Relaxed structures: CsKSe

Films of CsKSe with (110) faces were cut to different thicknesses. Each has the bulk's composition, and bare surfaces. The in-plane lattice was held at the bulk's, and all atoms relaxed.

The (110) surface of CsKSe (F-43m), 5.7 Å film, relaxed in PBEsol (GPAW):
6
Lattice="8.0054 0 0 0 5.6607 0 0 0 15.8354" pbc="T T F"
Cs 5.871 0 6.103
K 2.252 0 6.863
Se 3.885 2.83 6.902
Se 7.888 0 8.934
K 6.254 2.83 8.973
Cs 1.869 2.83 9.732

The (110) surface of CsKSe (F-43m), 8.5 Å film, relaxed in PBEsol (GPAW):
9
Lattice="8.0054 0 0 0 5.6607 0 0 0 18.6708" pbc="T T F"
Cs 6.013 0 6.251
Se 3.96 2.83 6.672
K 2.308 0 6.862
Se 7.84 0 9.335
Cs 1.768 2.83 9.335
K 5.857 2.83 9.335
K 2.308 0 11.808
Se 3.96 2.83 11.999
Cs 6.013 0 12.42

The (110) surface of CsKSe (F-43m), 11.3 Å film, relaxed in PBEsol (GPAW):
12
Lattice="8.0054 0 0 0 5.6607 0 0 0 21.5062" pbc="T T F"
Cs 5.985 0 6.121
Se 3.967 2.83 6.748
K 2.3 0 6.873
Se 7.885 0 9.094
K 5.998 2.83 9.206
Cs 1.885 2.83 9.528
Cs 5.887 0 11.978
K 1.995 0 12.3
Se 3.882 2.83 12.412
K 6.302 2.83 14.633
Se 7.97 0 14.758
Cs 1.982 2.83 15.385

The (110) surface of CsKSe (F-43m), 14.2 Å film, relaxed in PBEsol (GPAW):
15
Lattice="8.0054 0 0 0 5.6607 0 0 0 24.3417" pbc="T T F"
Cs 6.041 0 6.192
Se 4.004 2.83 6.712
K 2.34 0 6.882
Se 7.899 0 9.216
K 5.919 2.83 9.312
Cs 1.859 2.83 9.411
K 1.997 0 12.171
Cs 5.984 0 12.171
Se 3.941 2.83 12.171
Cs 1.859 2.83 14.931
K 5.919 2.83 15.03
Se 7.899 0 15.126
K 2.34 0 17.459
Se 4.004 2.83 17.629
Cs 6.041 0 18.15
